Relaxed structures from a DFT study of C on B's site in BN (F-43m)

They can include metastable forms and reference structures, such as a clean host or a free molecule. Learned potentials proposed many of the starting structures, and made any amorphous part.

A periodic cell (B63CN64, atomic moments summing to 0.7 μB), relaxed in HSE06:
128
Lattice="-7.2194 0 7.2194 0 7.2194 7.2194 -7.2194 7.2194 0" pbc="T T T"
B -1.794 1.8 0.019
B -3.606 3.612 0.006
B -5.418 5.425 0.019
B -1.794 0.016 1.801
B -3.608 1.806 1.808
B -5.412 3.61 1.808
B -7.202 5.424 1.801
N -2.705 2.705 2.705
N -4.513 4.513 2.705
N -6.315 6.327 2.702
N -8.111 8.122 2.702
B -5.412 1.806 3.613
B -7.214 3.612 3.614
B -3.61 3.607 3.61
B -9.017 5.42 3.613
B -5.416 5.419 3.607
B -1.81 5.408 3.601
B -10.826 7.223 3.614
B -7.215 7.223 3.608
B -9.018 9.022 3.607
N -4.513 2.706 4.513
N -6.316 4.512 4.512
N -2.711 4.508 4.508
N -8.118 6.32 4.513
N -4.514 6.317 4.51
N -9.925 8.121 4.512
N -6.312 8.125 4.513
N -8.12 9.924 4.51
B -5.419 0.017 5.427
B -7.201 1.8 5.427
B -9.017 3.611 5.423
B -5.415 3.606 5.421
B -10.826 5.421 5.423
B -7.217 5.416 5.418
B -3.62 5.408 5.41
B -0.015 5.392 5.394
B -9.021 7.22 5.418
B -5.414 7.22 5.415
B -1.826 7.202 5.394
B -10.831 9.022 5.421
B -7.217 9.023 5.415
B -3.605 9.025 5.42
B -9.029 10.818 5.41
B -5.412 10.833 5.42
N -6.314 2.703 6.326
N -8.118 4.513 6.32
N -4.514 4.51 6.317
N -9.924 6.32 6.32
N -6.315 6.318 6.318
N -2.72 6.309 6.309
N -11.735 8.123 6.326
N -8.12 8.123 6.318
N -4.51 8.123 6.318
N -9.927 9.924 6.317
N -6.315 9.928 6.318
N -8.129 11.717 6.309
C -0.171 7.048 7.051
B -7.214 3.606 7.225
B -9.021 5.416 7.222
B -5.414 5.413 7.222
B -1.826 5.392 7.204
B -10.831 7.223 7.225
B -7.218 7.219 7.221
B -3.613 7.217 7.219
B -9.024 9.024 7.222
B -5.413 9.024 7.222
B -10.825 10.832 7.226
B -7.221 10.824 7.219
B -12.625 9.031 7.264
N -8.111 2.702 8.123
N -9.925 4.512 8.122
N -6.312 4.513 8.125
N -11.735 6.326 8.123
N -8.12 6.318 8.123
N -4.51 6.318 8.123
N -9.924 8.125 8.125
N -6.315 8.123 8.123
N -2.703 8.121 8.121
N -8.12 9.928 8.123
N -4.51 9.927 8.122
N -11.704 9.953 8.131
N -9.925 11.732 8.121
N -6.316 11.734 8.121
N -8.127 13.53 8.066
N -13.433 8.223 8.222
B -9.018 3.606 9.024
B -10.832 5.419 9.024
B -7.217 5.413 9.025
B -9.024 7.22 9.026
B -5.413 7.22 9.027
B -12.626 7.262 9.032
B -14.394 9.03 9.032
B -10.82 9.034 9.036
B -7.218 9.025 9.027
B -12.623 10.837 9.036
B -9.019 10.833 9.027
B -10.824 12.637 9.027
N -8.12 4.51 9.924
N -9.927 6.317 9.924
N -6.315 6.318 9.928
N -8.119 8.123 9.928
N -4.51 8.122 9.928
N -9.914 9.935 9.935
N -6.315 9.927 9.928
N -11.722 11.742 9.935
N -8.116 11.743 9.92
N -9.914 13.54 9.92
N -11.704 8.13 9.952
N -13.526 9.952 9.953
B -10.825 7.224 10.833
B -7.221 7.217 10.826
B -12.623 9.034 10.839
B -9.019 9.025 10.835
B -14.433 10.831 10.833
B -10.821 10.836 10.838
B -12.632 12.638 10.835
N -8.128 6.309 11.718
N -9.924 8.121 11.732
N -6.316 8.121 11.735
N -11.722 9.935 11.743
N -8.116 9.92 11.743
N -13.536 11.733 11.733
N -9.92 11.737 11.737
N -11.737 13.541 11.743
N -8.126 8.066 13.531
N -9.914 9.92 13.541
N -11.737 11.743 13.541
N -13.591 13.531 13.532

A periodic cell (B63CN64, charge -1), relaxed in HSE06:
128
Lattice="-7.2194 0 7.2194 0 7.2194 7.2194 -7.2194 7.2194 0" pbc="T T T"
B -1.784 0.026 1.782
B -3.604 1.817 1.796
B -5.41 3.625 1.794
B -7.202 5.437 1.781
N -2.702 2.717 2.695
N -4.51 4.525 2.694
N -6.317 6.336 2.688
N -8.109 8.133 2.688
B -3.602 0.011 3.602
B -5.409 1.815 3.603
B -1.789 1.817 3.596
B -7.216 3.622 3.601
B -3.606 3.621 3.6
B -9.017 5.43 3.598
B -5.419 5.432 3.591
B -7.214 7.236 3.592
N -4.51 2.717 4.501
N -6.317 4.523 4.499
N -2.71 4.522 4.499
N -8.117 6.33 4.5
N -4.52 6.329 4.494
N -9.918 8.134 4.499
N -6.314 8.137 4.5
N -8.116 9.938 4.5
B -5.39 0.03 5.42
B -7.201 1.802 5.418
B -3.604 1.816 5.412
B -9.017 3.62 5.409
B -5.418 3.613 5.411
B -1.801 3.613 5.401
B -10.825 5.431 5.409
B -7.218 5.427 5.405
B -3.628 5.421 5.399
B -9.019 7.233 5.406
B -5.417 7.235 5.401
B -7.216 9.043 5.403
B -0.241 5.679 5.659
N -6.316 2.712 6.313
N -8.116 4.524 6.307
N -4.52 4.519 6.305
N -9.918 6.331 6.308
N -6.316 6.33 6.306
N -2.748 6.322 6.299
N -11.715 8.144 6.313
N -8.118 8.135 6.307
N -4.517 8.139 6.306
N -9.926 9.936 6.306
N -6.319 9.944 6.306
N -8.168 11.714 6.338
C -0.333 6.832 6.811
B -9.002 1.803 7.225
B -10.822 3.624 7.209
B -7.213 3.614 7.215
B -3.615 3.616 7.218
B -12.61 5.441 7.228
B -9.019 5.427 7.212
B -5.418 5.423 7.213
B -1.863 5.386 7.219
B -10.824 7.236 7.215
B -7.219 7.232 7.211
B -3.623 7.229 7.207
B -9.023 9.037 7.211
B -5.418 9.043 7.207
B -7.224 10.84 7.205
B -12.638 9.024 7.257
N -8.109 2.713 8.11
N -9.92 4.523 8.111
N -6.313 4.524 8.115
N -11.716 6.336 8.121
N -8.118 6.33 8.112
N -4.517 6.33 8.114
N -9.919 8.137 8.115
N -6.317 8.136 8.113
N -2.702 8.13 8.108
N -8.12 9.939 8.115
N -4.508 9.939 8.11
N -11.708 9.958 8.117
N -9.95 11.733 8.123
N -6.311 11.749 8.106
N -8.139 13.52 8.063
N -13.449 8.215 8.19
B -9.009 3.618 9.015
B -10.824 5.434 9.015
B -7.216 5.424 9.023
B -3.615 5.424 9.022
B -9.023 7.232 9.016
B -5.418 7.227 9.021
B -12.64 7.279 9.001
B -14.381 9.026 9.004
B -10.825 9.043 9.022
B -7.22 9.037 9.017
B -12.623 10.841 9.028
B -9.026 10.841 9.017
N -8.117 4.524 9.916
N -9.926 6.329 9.914
N -6.318 6.329 9.921
N -11.709 8.14 9.934
N -8.119 8.137 9.917
N -4.508 8.133 9.916
N -9.915 9.944 9.922
N -6.314 9.939 9.916
N -13.527 9.952 9.93
N -11.717 11.752 9.918
N -8.117 11.751 9.907
N -9.912 13.55 9.905
B -9.02 5.423 10.813
B -10.835 7.239 10.813
B -7.222 7.225 10.82
B -12.623 9.049 10.821
B -9.025 9.038 10.821
B -10.827 10.845 10.825
B -14.403 10.859 10.838
B -12.648 12.624 10.845
N -8.165 6.36 11.692
N -9.95 8.145 11.711
N -6.31 8.131 11.727
N -11.718 9.941 11.73
N -8.117 9.93 11.729
N -13.499 11.71 11.687
N -9.917 11.746 11.723
N -11.724 13.551 11.728
B -9.082 7.241 12.583
B -10.833 9.045 12.622
B -12.65 10.867 12.603
N -8.137 8.086 13.5
N -9.911 9.929 13.528
N -11.724 11.751 13.528
N -13.467 13.573 13.549

A periodic cell (B63CN64, charge +1), relaxed in DD-RSH-CAM:
128
Lattice="-7.2194 0 7.2194 0 7.2194 7.2194 -7.2194 7.2194 0" pbc="T T T"
B -1.811 1.811 0.021
B -3.61 3.609 0.007
B -5.408 5.407 0.021
B -1.811 0.02 1.812
B -3.614 1.808 1.81
B -0.02 1.81 1.811
B -5.411 3.605 1.809
B -1.809 3.614 1.81
B -7.2 5.408 1.811
B -3.606 5.41 1.809
B -5.409 7.198 1.81
N -2.708 2.707 2.707
N -4.511 4.51 2.708
N -6.315 6.315 2.707
N -8.123 8.123 2.707
B -3.61 0.005 3.61
B -5.411 1.808 3.606
B -1.809 1.808 3.615
B -7.214 3.609 3.61
B -3.609 3.609 3.611
B -0.005 3.609 3.61
B -9.023 5.416 3.612
B -5.41 5.41 3.615
B -1.809 5.411 3.607
B -7.219 7.219 3.616
B -3.61 7.214 3.61
B -5.416 9.021 3.611
N -4.512 2.707 4.511
N -6.316 4.511 4.511
N -2.707 4.511 4.511
N -8.121 6.317 4.511
N -4.511 6.316 4.511
N -9.927 8.121 4.512
N -6.317 8.121 4.511
N -8.123 9.926 4.511
B -5.409 0.02 5.409
B -7.2 1.81 5.41
B -3.606 1.808 5.412
B -9.022 3.61 5.417
B -5.41 3.613 5.412
B -1.808 3.605 5.412
B -10.828 5.416 5.417
B -7.218 5.415 5.417
B -3.613 5.41 5.412
B -0.019 5.408 5.41
B -9.023 7.219 5.417
B -5.416 7.218 5.416
B -1.81 7.199 5.409
B -7.22 9.023 5.416
B -3.61 9.022 5.417
B -5.416 10.827 5.417
N -6.316 2.707 6.314
N -8.121 4.511 6.317
N -4.512 4.512 6.316
N -9.927 6.316 6.317
N -6.317 6.316 6.316
N -2.707 6.315 6.315
N -11.731 8.123 6.314
N -8.121 8.121 6.316
N -4.511 8.121 6.316
N -9.927 9.926 6.316
N -6.317 9.926 6.317
N -8.123 11.731 6.315
B -5.409 1.81 7.2
B -7.219 3.615 7.22
B -3.61 3.609 7.215
B -9.023 5.416 7.221
B -5.416 5.415 7.22
B -1.81 5.409 7.2
B -10.823 7.219 7.22
B -7.219 7.219 7.22
B -3.615 7.219 7.22
C 0 7.218 7.218
B -9.023 9.022 7.219
B -5.415 9.022 7.221
B -7.219 10.823 7.22
N -8.124 2.707 8.123
N -9.927 4.512 8.121
N -6.318 4.511 8.12
N -11.731 6.315 8.122
N -8.121 6.317 8.121
N -4.512 6.317 8.12
N -13.57 8.087 8.087
N -9.927 8.121 8.12
N -6.317 8.121 8.121
N -2.707 8.123 8.123
N -11.739 9.919 8.12
N -8.121 9.927 8.12
N -4.512 9.926 8.122
N -9.919 11.738 8.12
N -6.315 11.73 8.123
N -8.089 13.569 8.089
B -5.417 3.61 9.023
B -7.22 5.415 9.024
B -3.611 5.416 9.023
B -9.023 7.219 9.024
B -5.416 7.22 9.023
B -10.828 9.022 9.023
B -7.218 9.023 9.024
B -9.022 10.827 9.023
N -8.122 4.512 9.927
N -9.927 6.316 9.925
N -6.317 6.317 9.926
N -11.739 8.119 9.918
N -8.121 8.121 9.926
N -4.512 8.121 9.926
N -13.537 9.919 9.918
N -9.926 9.926 9.925
N -6.316 9.926 9.926
N -11.732 11.731 9.925
N -8.121 11.738 9.919
N -9.92 13.537 9.919
B -5.416 5.416 10.828
B -7.219 7.219 10.824
B -9.023 9.021 10.828
B -10.829 10.828 10.83
N -8.123 6.315 11.73
N -9.92 8.119 11.737
N -6.315 8.123 11.73
N -11.732 9.925 11.731
N -8.121 9.919 11.737
N -13.537 11.737 11.737
N -9.926 11.731 11.731
N -11.738 13.537 11.737
N -9.92 9.919 13.537
N -11.738 11.738 13.537
N -8.089 8.088 13.569
N -13.568 13.568 13.569

A periodic cell (B63CN64, atomic moments summing to 0.7 μB), relaxed in DD-RSH-CAM:
128
Lattice="-7.2194 0 7.2194 0 7.2194 7.2194 -7.2194 7.2194 0" pbc="T T T"
B -1.794 1.799 0.019
B -3.606 3.612 0.007
B -5.419 5.425 0.019
B -1.794 0.017 1.8
B -3.608 1.806 1.809
B -5.412 3.61 1.808
B -7.202 5.424 1.8
N -2.705 2.705 2.705
N -4.513 4.513 2.705
N -6.315 6.327 2.701
N -8.11 8.122 2.701
B -5.412 1.806 3.612
B -7.214 3.612 3.614
B -3.611 3.607 3.61
B -9.017 5.421 3.613
B -5.416 5.419 3.607
B -1.81 5.408 3.6
B -10.826 7.224 3.614
B -7.215 7.223 3.608
B -9.018 9.021 3.607
N -4.513 2.705 4.513
N -6.316 4.512 4.512
N -2.711 4.507 4.507
N -8.118 6.32 4.513
N -4.514 6.317 4.51
N -9.925 8.121 4.512
N -6.312 8.125 4.513
N -8.12 9.923 4.51
B -5.42 0.017 5.427
B -7.201 1.798 5.427
B -9.017 3.611 5.423
B -5.416 3.606 5.421
B -10.826 5.421 5.423
B -7.217 5.416 5.418
B -3.62 5.408 5.41
B -0.016 5.391 5.393
B -9.021 7.22 5.418
B -5.414 7.22 5.415
B -1.827 7.202 5.393
B -10.832 9.022 5.421
B -7.218 9.023 5.415
B -3.605 9.025 5.42
B -9.029 10.817 5.41
B -5.412 10.833 5.421
N -6.314 2.702 6.327
N -8.118 4.513 6.32
N -4.514 4.51 6.317
N -9.924 6.32 6.32
N -6.315 6.318 6.318
N -2.72 6.308 6.308
N -11.735 8.123 6.327
N -8.12 8.122 6.318
N -4.51 8.123 6.318
N -9.927 9.924 6.317
N -6.315 9.928 6.318
N -8.129 11.717 6.308
C -0.172 7.047 7.051
B -7.214 3.606 7.225
B -9.021 5.416 7.222
B -5.414 5.413 7.222
B -1.827 5.391 7.203
B -10.832 7.223 7.225
B -7.218 7.219 7.221
B -3.613 7.217 7.219
B -9.024 9.024 7.222
B -5.413 9.024 7.222
B -10.825 10.832 7.226
B -7.221 10.824 7.219
B -12.624 9.032 7.266
N -8.11 2.702 8.123
N -9.925 4.512 8.122
N -6.312 4.513 8.125
N -11.735 6.327 8.123
N -8.12 6.318 8.123
N -4.51 6.318 8.123
N -9.924 8.125 8.125
N -6.315 8.123 8.123
N -2.703 8.121 8.121
N -8.12 9.928 8.123
N -4.51 9.927 8.122
N -11.703 9.954 8.131
N -9.924 11.732 8.12
N -6.316 11.734 8.121
N -8.129 13.528 8.063
N -13.428 8.228 8.226
B -9.018 3.605 9.024
B -10.832 5.419 9.024
B -7.217 5.413 9.025
B -9.024 7.22 9.026
B -5.413 7.22 9.027
B -12.625 7.264 9.033
B -14.392 9.031 9.033
B -10.819 9.034 9.036
B -7.217 9.025 9.027
B -12.622 10.837 9.036
B -9.019 10.833 9.027
B -10.824 12.637 9.027
N -8.12 4.51 9.924
N -9.928 6.317 9.924
N -6.315 6.318 9.928
N -8.12 8.123 9.928
N -4.51 8.122 9.928
N -9.914 9.935 9.935
N -6.315 9.927 9.928
N -11.722 11.743 9.935
N -8.116 11.743 9.919
N -9.914 13.54 9.92
N -11.703 8.131 9.954
N -13.526 9.954 9.954
B -10.825 7.224 10.834
B -7.221 7.217 10.826
B -12.622 9.034 10.839
B -9.019 9.025 10.835
B -14.433 10.832 10.834
B -10.82 10.836 10.838
B -12.632 12.638 10.835
N -8.129 6.308 11.717
N -9.924 8.12 11.732
N -6.316 8.121 11.735
N -11.722 9.935 11.743
N -8.116 9.92 11.743
N -13.536 11.733 11.733
N -9.92 11.737 11.737
N -11.737 13.541 11.744
N -8.128 8.064 13.53
N -9.914 9.919 13.541
N -11.737 11.743 13.541
N -13.593 13.53 13.531

A periodic cell (B63CN64, charge -1), relaxed in DD-RSH-CAM:
128
Lattice="-7.2194 0 7.2194 0 7.2194 7.2194 -7.2194 7.2194 0" pbc="T T T"
B -1.784 0.026 1.782
B -3.604 1.818 1.796
B -5.41 3.625 1.794
B -7.202 5.438 1.78
N -2.702 2.717 2.695
N -4.51 4.525 2.694
N -6.317 6.336 2.687
N -8.108 8.133 2.688
B -3.603 0.011 3.603
B -5.409 1.815 3.603
B -1.789 1.817 3.596
B -7.215 3.622 3.601
B -3.606 3.621 3.6
B -9.017 5.43 3.598
B -5.419 5.433 3.591
B -7.214 7.235 3.592
N -4.51 2.717 4.502
N -6.317 4.523 4.499
N -2.71 4.522 4.499
N -8.117 6.33 4.5
N -4.52 6.329 4.494
N -9.918 8.134 4.499
N -6.314 8.137 4.5
N -8.115 9.938 4.5
B -5.392 0.029 5.421
B -7.201 1.801 5.418
B -3.604 1.816 5.413
B -9.017 3.62 5.409
B -5.418 3.613 5.411
B -1.801 3.612 5.401
B -10.825 5.431 5.409
B -7.218 5.427 5.405
B -3.629 5.421 5.4
B -9.019 7.232 5.406
B -5.417 7.235 5.401
B -7.216 9.043 5.403
B -0.248 5.683 5.664
N -6.316 2.712 6.313
N -8.116 4.524 6.307
N -4.52 4.518 6.305
N -9.918 6.331 6.308
N -6.317 6.33 6.306
N -2.748 6.322 6.299
N -11.716 8.143 6.313
N -8.118 8.135 6.307
N -4.517 8.139 6.306
N -9.926 9.936 6.306
N -6.319 9.944 6.305
N -8.169 11.714 6.338
C -0.337 6.829 6.809
B -9.003 1.803 7.226
B -10.823 3.624 7.209
B -7.213 3.614 7.215
B -3.615 3.616 7.218
B -12.612 5.442 7.227
B -9.019 5.427 7.212
B -5.418 5.423 7.213
B -1.863 5.385 7.22
B -10.824 7.236 7.215
B -7.219 7.232 7.211
B -3.623 7.229 7.207
B -9.023 9.037 7.211
B -5.418 9.043 7.207
B -7.224 10.84 7.204
B -12.637 9.025 7.259
N -8.109 2.713 8.11
N -9.919 4.523 8.111
N -6.313 4.524 8.115
N -11.716 6.337 8.12
N -8.118 6.33 8.112
N -4.517 6.33 8.114
N -9.919 8.137 8.114
N -6.317 8.136 8.113
N -2.702 8.131 8.108
N -8.12 9.938 8.115
N -4.508 9.94 8.11
N -11.707 9.958 8.117
N -9.95 11.734 8.123
N -6.311 11.749 8.106
N -8.14 13.52 8.062
N -13.447 8.217 8.192
B -9.009 3.618 9.016
B -10.824 5.435 9.014
B -7.217 5.423 9.023
B -3.614 5.424 9.022
B -9.022 7.232 9.016
B -5.418 7.227 9.021
B -12.638 7.281 9.003
B -14.378 9.027 9.005
B -10.824 9.044 9.022
B -7.22 9.037 9.017
B -12.622 10.841 9.028
B -9.025 10.841 9.018
N -8.117 4.524 9.916
N -9.926 6.329 9.914
N -6.317 6.328 9.921
N -11.708 8.14 9.935
N -8.119 8.137 9.917
N -4.508 8.132 9.916
N -9.915 9.944 9.922
N -6.314 9.939 9.916
N -13.526 9.952 9.93
N -11.716 11.752 9.917
N -8.117 11.751 9.907
N -9.912 13.55 9.905
B -9.02 5.423 10.813
B -10.834 7.24 10.813
B -7.222 7.224 10.82
B -12.622 9.049 10.821
B -9.025 9.038 10.821
B -10.826 10.845 10.825
B -14.401 10.858 10.837
B -12.647 12.622 10.844
N -8.166 6.361 11.693
N -9.949 8.145 11.711
N -6.31 8.131 11.727
N -11.717 9.94 11.73
N -8.117 9.93 11.729
N -13.497 11.708 11.685
N -9.917 11.746 11.722
N -11.724 13.551 11.728
B -9.082 7.242 12.583
B -10.833 9.045 12.622
B -12.649 10.866 12.602
N -8.138 8.085 13.5
N -9.911 9.929 13.528
N -11.725 11.752 13.527
N -13.471 13.573 13.549
